Relaxed structures: PtS

In PtS, a fraction x of the S atoms was replaced by Se. Every composition used one cell of 16 atoms with 8 of these sites, and the atoms and the lattice relaxed.

PtS (P42/m), relaxed in HSE06 (VASP):
{"group": "P4_2/m", "cell": {"a": 6.425, "c": 6.593}, "sites": [["Pt", "2c", 0, 0.5, 0], ["Pt", "2e", 0, 0, 0.25], ["Pt", "4j", 0.2551, 0.53, 0.5], ["S", "8k", 0.1938, 0.3072, 0.2266]]}

PtS (P42/m), relaxed in PBEsol (VASP):
{"group": "P4_2/m", "cell": {"a": 6.397, "c": 6.572}, "sites": [["Pt", "2c", 0, 0.5, 0], ["Pt", "2e", 0, 0, 0.25], ["Pt", "4j", 0.2563, 0.5269, 0.5], ["S", "8k", 0.1949, 0.3062, 0.2265]]}

Pt8SeS7 (P1), relaxed in PBEsol (VASP):
16
Lattice="6.415 -0.0112 0.0065 -0.0112 6.4569 0.0047 0.0067 0.0049 6.6158" pbc="T T T"
Pt 3.358 4.805 0.011
Se 1.256 1.964 1.538
S 5.126 4.435 1.485
Pt 6.371 6.373 1.69
S 4.46 1.223 1.802
S 1.954 5.189 1.839
Pt 3.213 0.005 3.309
Pt 4.765 3.032 3.29
Pt 1.668 3.45 3.382
S 4.476 1.253 4.778
S 1.965 5.244 4.838
Pt 0.011 0.023 4.945
S 1.264 2.002 5.143
S 5.142 4.493 5.093
Pt 3.09 1.642 6.588
Pt 6.382 3.241 6.593

Pt8SeS7 (P1), relaxed in r2SCAN (VASP):
16
Lattice="6.4715 -0.0098 0.0059 -0.0099 6.5094 0.0039 0.0061 0.0041 6.66" pbc="T T T"
Pt 3.402 4.847 0.01
Se 1.259 1.988 1.547
S 5.182 4.468 1.497
Pt 6.431 6.431 1.696
S 4.492 1.225 1.813
S 1.978 5.24 1.848
Pt 3.241 0.003 3.332
Pt 4.812 3.044 3.311
Pt 1.676 3.488 3.4
S 4.507 1.256 4.813
S 1.989 5.292 4.87
Pt 0.01 0.022 4.982
S 5.197 4.523 5.127
S 1.268 2.024 5.172
Pt 3.101 1.652 6.634
Pt 6.441 3.268 6.638

Pt2SeS (P42), relaxed in HSE06 (VASP):
{"group": "P4_2", "cell": {"a": 6.588, "c": 6.768}, "sites": [["Pt", "2a", 0, 0, 0.2472], ["Pt", "2c", 0, 0.5, 0.0098], ["Pt", "4d", 0.256, 0.5302, 0.4977], ["S", "4d", 0.195, 0.3061, 0.2261], ["Se", "4d", 0.1921, 0.3089, 0.7727]]}

Pt2SeS (P42), relaxed in PBEsol (VASP):
{"group": "P4_2", "cell": {"a": 6.56, "c": 6.753}, "sites": [["Pt", "2a", 0, 0, 0.2472], ["Pt", "2c", 0, 0.5, 0.011], ["Pt", "4d", 0.2577, 0.5269, 0.4971], ["S", "4d", 0.1963, 0.3052, 0.2261], ["Se", "4d", 0.1933, 0.3081, 0.7727]]}

Pt2SeS (P42), relaxed in r2SCAN (VASP):
{"group": "P4_2", "cell": {"a": 6.614, "c": 6.794}, "sites": [["Pt", "2a", 0, 0, 0.2476], ["Pt", "2c", 0, 0.5, 0.0099], ["Pt", "4d", 0.2567, 0.529, 0.4974], ["S", "4d", 0.1948, 0.3064, 0.2264], ["Se", "4d", 0.1923, 0.3087, 0.7724]]}

Pt4Se3S (P-1), relaxed in PBEsol (VASP):
{"group": "P-1", "cell": {"a": 6.586, "b": 6.674, "c": 6.829, "alpha": 89.86, "beta": 89.91, "gamma": 89.6}, "sites": [["Pt", "1d", 0.5, 0, 0], ["Pt", "1g", 0, 0.5, 0.5], ["Pt", "2i", 0.015, 0.006, 0.7598], ["Pt", "2i", 0.2644, 0.4634, 0.9946], ["Pt", "2i", 0.4828, 0.748, 0.4854], ["S", "2i", 0.3117, 0.1911, 0.7836], ["Se", "2i", 0.1939, 0.6904, 0.2642], ["Se", "2i", 0.2075, 0.6931, 0.7218], ["Se", "2i", 0.2965, 0.189, 0.2336]]}

Pt4Se3S (P-1), relaxed in r2SCAN (VASP):
{"group": "P-1", "cell": {"a": 6.644, "b": 6.723, "c": 6.865, "alpha": 89.83, "beta": 89.94, "gamma": 89.62}, "sites": [["Pt", "1d", 0.5, 0, 0], ["Pt", "1g", 0, 0.5, 0.5], ["Pt", "2i", 0.0142, 0.0058, 0.7568], ["Pt", "2i", 0.2618, 0.4613, 0.995], ["Pt", "2i", 0.4801, 0.7476, 0.4861], ["S", "2i", 0.312, 0.19, 0.7824], ["Se", "2i", 0.1928, 0.6892, 0.2643], ["Se", "2i", 0.2056, 0.6921, 0.7222], ["Se", "2i", 0.298, 0.1875, 0.2335]]}

PtSe (P42/m), relaxed in HSE06 (VASP):
{"group": "P4_2/m", "cell": {"a": 6.736, "c": 6.925}, "sites": [["Pt", "2c", 0, 0.5, 0], ["Pt", "2e", 0, 0, 0.25], ["Pt", "4j", 0.2563, 0.5299, 0.5], ["Se", "8k", 0.1941, 0.3071, 0.2269]]}
